Trigonal Ta3Co2Mo4 from first principles

Ta3Co2Mo4 was derived from Ta3W2Mo4 (P-3m1) by replacing W by Co.

We optimised the atoms and lattice with plane-wave r2SCAN in our DFT code, keeping the symmetry. For comparison we relaxed it with the hybrid HSE06 (our DFT code) and PBEsol (our DFT code).

Computing times, on virtual CPUs of a shared Intel Xeon server
Method | k-points | One run
r2SCAN (our DFT code) | 9×9×4 | 95 s on 2 CPUs
r2SCAN (VASP) | 9×9×4 | not given
PBEsol (our DFT code) | 9×9×4 | 2 min on 1 CPU
r2SCAN (our DFT code, second run) | 9×9×4 | 2.3 min on 1 CPU
HSE06 (our DFT code) | 9×9×4 | 1.8 min on 16 CPUs
One run is the wall time to compute the 9-atom cell from scratch, at fixed geometry with those k-points, plus any analysis of its bands, orbitals and charges, which differs between methods.

r2SCAN tends to overstate a metal's moments. HSE06 tends to make a metal's bands too wide and its moments too large, so a GGA is often nearer to measurement. The density of states is a broadened average over interpolated bands, and can be 20% or more from the value at the Fermi level itself. Bulk Ta3Co2Mo4 was computed with parallel spins. At its relaxed geometry under PBEsol, the lower of two antiparallel starts ends within 15 meV per magnetic atom, so the true order is left open. That test may not hold for r2SCAN, which finds much larger moments.

Method | Formation energy (eV/atom) | Spin moment per atom (μB) | Volume per atom (Å³) | Density of states at E_F (states/eV per atom)
r2SCAN | 0.153 | 0.47 | 15.50 | 0.77
HSE06 | 0.150 | 0.51 | 15.65 | 0.64
PBEsol | 0.149 | 0.35 | 15.06 | 1.01

It has no band gap in r2SCAN, and the states at the Fermi level are mainly Mo d and Ta d. It has none in HSE06 either.

At 0 K, the machine-learned potential MACE-MPA-0 finds no imaginary vibration in a supercell of 36 atoms. In r2SCAN it is unstable against its elements.

The crystal is trigonal (P-3m1). Its primitive cell in JSON:
{"lattice_angstrom": [[4.4649, 0.0, 0.0], [-2.2324, 3.8667, 0.0], [0.0, 0.0, 8.0797]], "species": ["Mo", "Mo", "Mo", "Mo", "Ta", "Ta", "Ta", "Co", "Co"], "fractional": [[0.0, 0.0, 0.3341], [0.0, 0.0, 0.6659], [0.3333, 0.6667, 0.1074], [0.6667, 0.3333, 0.8926], [0.0, 0.0, 0.0], [0.3333, 0.6667, 0.4396], [0.6667, 0.3333, 0.5604], [0.3333, 0.6667, 0.7799], [0.6667, 0.3333, 0.2201]]}